Relaxed structures: Mg2PBr

Films of Mg2PBr with (11-20) faces were cut to different thicknesses. Each has the bulk's composition, and bare surfaces. Indices refer to the conventional cell of the ordered crystal (R3m). The in-plane lattice was held at the bulk's, and all atoms relaxed.

Mg2PBr (R3m), relaxed in PBE (VASP):
{"group": "R3m", "cell": {"a": 4.28, "c": 21.442}, "sites": [["Br", "3a", 0, 0, 0.3733], ["Mg", "3a", 0, 0, 0.5255], ["Mg", "3a", 0, 0, 0.9813], ["P", "3a", 0, 0, 0.8699]]}

The (11-20) surface of Mg2PBr (R3m), 4.2 Å film, relaxed in PBE (VASP):
8
Lattice="7.5625 0.0907 0 -2.5059 6.9768 0 0 0 15.1183" pbc="T T F"
P 3.882 2.49 6.127
Br -0.995 5.944 6.736
Mg 5.82 3.525 7.048
Mg 3.924 0.454 7.46
Mg 2.671 3.943 7.659
Mg 4.567 7.013 8.07
Br 0.258 2.456 8.382
P 2.629 5.978 8.992

The (11-20) surface of Mg2PBr (R3m), 8.5 Å film, relaxed in PBE (VASP):
16
Lattice="7.5625 0.0907 0 -2.5059 6.9768 0 0 0 19.3548" pbc="T T F"
P 3.683 2.487 6.102
Mg 5.717 3.583 6.627
Br -1.086 5.93 6.894
Mg 4.148 1.021 8.011
Mg 2.869 3.713 8.089
Br 0.043 2.399 8.466
Mg 4.837 6.708 8.729
P 2.545 5.964 9.099
P 3.797 2.475 10.256
Mg 6.09 3.22 10.626
Br -1.21 5.887 10.889
Mg 4.122 0.224 11.266
Mg 2.895 4.509 11.344
Br 0.167 2.441 12.461
Mg 6.97 0.095 12.728
P 2.43 5.975 13.253

The (11-20) surface of Mg2PBr (R3m), 12.7 Å film, relaxed in PBE (VASP):
24
Lattice="7.5625 0.0907 0 -2.5059 6.9768 0 0 0 23.5914" pbc="T T F"
P 3.652 2.767 6.12
Mg 5.747 3.69 6.742
Br -1.036 6.096 6.831
Mg 4.078 0.701 7.29
Mg 2.982 3.623 8.38
Br 0.003 2.586 8.625
Mg 4.825 6.912 8.648
P 2.595 6.048 8.765
P 3.638 2.472 10.538
Mg 5.893 3.298 10.691
Mg 4.286 0.082 10.899
Br -1.279 5.941 10.868
Br -0.026 2.452 12.723
Mg 3.033 3.57 12.692
Mg 4.64 6.787 12.9
P 2.385 5.961 13.053
P 3.848 2.56 14.826
Mg 6.078 3.424 14.944
Br -1.25 6.074 14.967
Mg 4.235 0.135 15.211
Mg 2.825 4.19 16.301
Mg 7 0.201 16.85
Br 0.217 2.608 16.76
P 2.399 6.255 17.471

The (11-20) surface of Mg2PBr (R3m), 16.9 Å film, relaxed in PBE (VASP):
32
Lattice="7.5625 0.0907 0 -2.5059 6.9768 0 0 0 27.828" pbc="T T F"
P 3.661 2.818 6.108
Mg 5.757 3.73 6.745
Br -1.02 6.138 6.809
Mg 4.094 0.706 7.182
Mg 3 3.643 8.387
Mg 4.841 6.963 8.628
Br 0.004 2.635 8.651
P 2.614 6.085 8.682
P 3.63 2.527 10.567
Mg 5.878 3.364 10.708
Mg 4.321 0.138 10.809
Br -1.259 5.993 10.856
Mg 2.993 3.581 12.746
Br -0.07 2.492 12.807
P 2.408 5.993 12.936
Mg 4.659 6.8 12.894
P 3.661 2.505 14.892
Mg 5.912 3.312 14.934
Br -1.323 5.98 15.021
Mg 4.246 0.092 15.082
Br -0.006 2.505 16.972
Mg 3.068 3.626 17.019
Mg 4.625 6.852 17.12
P 2.377 6.015 17.261
P 3.867 2.597 19.146
Mg 6.094 3.475 19.2
Br -1.249 6.124 19.177
Mg 4.253 0.155 19.441
Mg 2.841 4.195 20.646
Br 0.233 2.65 21.019
Mg 7.01 0.242 21.083
P 2.408 6.307 21.72
